Relaxed structures: CoNb3S6

In CoNb3S6, one Co atom in 4 was replaced by Cu, Cd or Sn. All runs used one cell of 40 atoms, in which the atoms and the lattice relaxed.

CoNb3S6 (P6322), relaxed in r2SCAN:
{"group": "P6_322", "cell": {"a": 5.76, "c": 11.663}, "sites": [["Co", "2c", "1/3", "2/3", 0.25], ["Nb", "2a", 0, 0, 0], ["Nb", "4f", "1/3", "2/3", 0.5055], ["S", "12i", 0.0075, 0.3386, 0.3654]]}

CoNb3S6 (P6322), relaxed in HSE06:
{"group": "P6_322", "cell": {"a": 5.696, "c": 11.74}, "sites": [["Co", "2c", "1/3", "2/3", 0.25], ["Nb", "2a", 0, 0, 0], ["Nb", "4f", "1/3", "2/3", 0.5061], ["S", "12i", 0.0089, 0.3397, 0.3659]]}

Cu substituting for Co in CoNb3S6 (P6322), 1 in 4, relaxed in r2SCAN:
{"group": "P312", "cell": {"a": 5.774, "c": 23.593}, "sites": [["Co", "1d", "1/3", "2/3", 0.5], ["Co", "2i", "2/3", "1/3", 0.2532], ["Cu", "1c", "1/3", "2/3", 0], ["Nb", "2g", 0, 0, 0.1314], ["Nb", "2g", 0, 0, 0.3765], ["Nb", "2h", "1/3", "2/3", 0.1317], ["Nb", "2h", "1/3", "2/3", 0.3738], ["Nb", "2i", "2/3", "1/3", 0.128], ["Nb", "2i", "2/3", "1/3", 0.3792], ["S", "6l", 0.0078, 0.339, 0.5571], ["S", "6l", 0.3302, 0.0004, 0.0639], ["S", "6l", 0.3387, 0.0078, 0.6899], ["S", "6l", 0.3395, 0.0057, 0.1965]]}

Cu substituting for Co in CoNb3S6 (P6322), 1 in 4, relaxed in PBEsol:
{"group": "P312", "cell": {"a": 5.701, "c": 23.131}, "sites": [["Co", "1d", "1/3", "2/3", 0.5], ["Co", "2i", "2/3", "1/3", 0.2536], ["Cu", "1c", "1/3", "2/3", 0], ["Nb", "2g", 0, 0, 0.1317], ["Nb", "2g", 0, 0, 0.3767], ["Nb", "2h", "1/3", "2/3", 0.1316], ["Nb", "2h", "1/3", "2/3", 0.3746], ["Nb", "2i", "2/3", "1/3", 0.129], ["Nb", "2i", "2/3", "1/3", 0.3787], ["S", "6l", 0.0039, 0.3354, 0.5556], ["S", "6l", 0.3305, 0.003, 0.0627], ["S", "6l", 0.3353, 0.0038, 0.6911], ["S", "6l", 0.3363, 0.0021, 0.198]]}

Cu substituting for Co in CoNb3S6 (P6322), 1 in 4, relaxed in HSE06:
{"group": "P312", "cell": {"a": 5.723, "c": 23.755}, "sites": [["Co", "1d", "1/3", "2/3", 0.5], ["Co", "2i", "2/3", "1/3", 0.2538], ["Cu", "1c", "1/3", "2/3", 0], ["Nb", "2g", 0, 0, 0.133], ["Nb", "2g", 0, 0, 0.3771], ["Nb", "2h", "1/3", "2/3", 0.1329], ["Nb", "2h", "1/3", "2/3", 0.3739], ["Nb", "2i", "2/3", "1/3", 0.1294], ["Nb", "2i", "2/3", "1/3", 0.38], ["S", "6l", 0.0091, 0.34, 0.5571], ["S", "6l", 0.33, 0.001, 0.0663], ["S", "6l", 0.3395, 0.009, 0.6889], ["S", "6l", 0.3398, 0.0058, 0.1976]]}

Cd substituting for Co in CoNb3S6 (P6322), 1 in 4, relaxed in r2SCAN:
{"group": "P312", "cell": {"a": 5.781, "c": 24.247}, "sites": [["Cd", "1c", "1/3", "2/3", 0], ["Co", "1d", "1/3", "2/3", 0.5], ["Co", "2i", "2/3", "1/3", 0.2599], ["Nb", "2g", 0, 0, 0.1419], ["Nb", "2g", 0, 0, 0.38], ["Nb", "2h", "1/3", "2/3", 0.1427], ["Nb", "2h", "1/3", "2/3", 0.3774], ["Nb", "2i", "2/3", "1/3", 0.1387], ["Nb", "2i", "2/3", "1/3", 0.3827], ["S", "6l", 0.0078, 0.3389, 0.5555], ["S", "6l", 0.3299, 0.0003, 0.0759], ["S", "6l", 0.3389, 0.0079, 0.6846], ["S", "6l", 0.3394, 0.0061, 0.2048]]}

Cd substituting for Co in CoNb3S6 (P6322), 1 in 4, relaxed in PBEsol:
{"group": "P312", "cell": {"a": 5.708, "c": 23.855}, "sites": [["Cd", "1c", "1/3", "2/3", 0], ["Co", "1d", "1/3", "2/3", 0.5], ["Co", "2i", "2/3", "1/3", 0.261], ["Nb", "2g", 0, 0, 0.1433], ["Nb", "2g", 0, 0, 0.3805], ["Nb", "2h", "1/3", "2/3", 0.1439], ["Nb", "2h", "1/3", "2/3", 0.3785], ["Nb", "2i", "2/3", "1/3", 0.1407], ["Nb", "2i", "2/3", "1/3", 0.3825], ["S", "6l", 0.0038, 0.3352, 0.5539], ["S", "6l", 0.3302, 0.0015, 0.0764], ["S", "6l", 0.3353, 0.0037, 0.6852], ["S", "6l", 0.3363, 0.003, 0.2073]]}

Cd substituting for Co in CoNb3S6 (P6322), 1 in 4, relaxed in HSE06:
{"group": "P312", "cell": {"a": 5.72, "c": 24.404}, "sites": [["Cd", "1c", "1/3", "2/3", 0], ["Co", "1d", "1/3", "2/3", 0.5], ["Co", "2i", "2/3", "1/3", 0.2601], ["Nb", "2g", 0, 0, 0.1423], ["Nb", "2g", 0, 0, 0.3802], ["Nb", "2h", "1/3", "2/3", 0.1431], ["Nb", "2h", "1/3", "2/3", 0.3771], ["Nb", "2i", "2/3", "1/3", 0.1386], ["Nb", "2i", "2/3", "1/3", 0.3831], ["S", "6l", 0.0009, 0.3304, 0.077], ["S", "6l", 0.0092, 0.34, 0.5557], ["S", "6l", 0.3398, 0.0092, 0.6841], ["S", "6l", 0.3399, 0.0068, 0.2051]]}

Sn substituting for Co in CoNb3S6 (P6322), 1 in 4, relaxed in r2SCAN:
{"group": "P312", "cell": {"a": 5.777, "c": 24.735}, "sites": [["Co", "1d", "1/3", "2/3", 0.5], ["Co", "2i", "2/3", "1/3", 0.2648], ["Nb", "2g", 0, 0, 0.1487], ["Nb", "2g", 0, 0, 0.3824], ["Nb", "2h", "1/3", "2/3", 0.1489], ["Nb", "2h", "1/3", "2/3", 0.3797], ["Nb", "2i", "2/3", "1/3", 0.1456], ["Nb", "2i", "2/3", "1/3", 0.3849], ["S", "6l", 0.0016, 0.3316, 0.084], ["S", "6l", 0.0078, 0.339, 0.5544], ["S", "6l", 0.3387, 0.0078, 0.681], ["S", "6l", 0.3397, 0.0064, 0.2103], ["Sn", "1c", "1/3", "2/3", 0]]}

Sn substituting for Co in CoNb3S6 (P6322), 1 in 4, relaxed in PBEsol:
{"group": "P312", "cell": {"a": 5.703, "c": 24.368}, "sites": [["Co", "1d", "1/3", "2/3", 0.5], ["Co", "2i", "2/3", "1/3", 0.266], ["Nb", "2g", 0, 0, 0.1502], ["Nb", "2g", 0, 0, 0.3828], ["Nb", "2h", "1/3", "2/3", 0.1502], ["Nb", "2h", "1/3", "2/3", 0.3809], ["Nb", "2i", "2/3", "1/3", 0.1479], ["Nb", "2i", "2/3", "1/3", 0.3847], ["S", "6l", 0.0004, 0.3308, 0.0846], ["S", "6l", 0.0037, 0.3352, 0.5529], ["S", "6l", 0.3352, 0.0036, 0.6815], ["S", "6l", 0.3366, 0.0031, 0.2128], ["Sn", "1c", "1/3", "2/3", 0]]}

Sn substituting for Co in CoNb3S6 (P6322), 1 in 4, relaxed in HSE06:
{"group": "P312", "cell": {"a": 5.72, "c": 24.837}, "sites": [["Co", "1d", "1/3", "2/3", 0.5], ["Co", "2i", "2/3", "1/3", 0.2646], ["Nb", "2g", 0, 0, 0.1485], ["Nb", "2g", 0, 0, 0.3824], ["Nb", "2h", "1/3", "2/3", 0.1487], ["Nb", "2h", "1/3", "2/3", 0.3794], ["Nb", "2i", "2/3", "1/3", 0.1452], ["Nb", "2i", "2/3", "1/3", 0.3853], ["S", "6l", 0.0019, 0.3316, 0.0844], ["S", "6l", 0.0091, 0.34, 0.5546], ["S", "6l", 0.3396, 0.0091, 0.6808], ["S", "6l", 0.3401, 0.0069, 0.2102], ["Sn", "1c", "1/3", "2/3", 0]]}
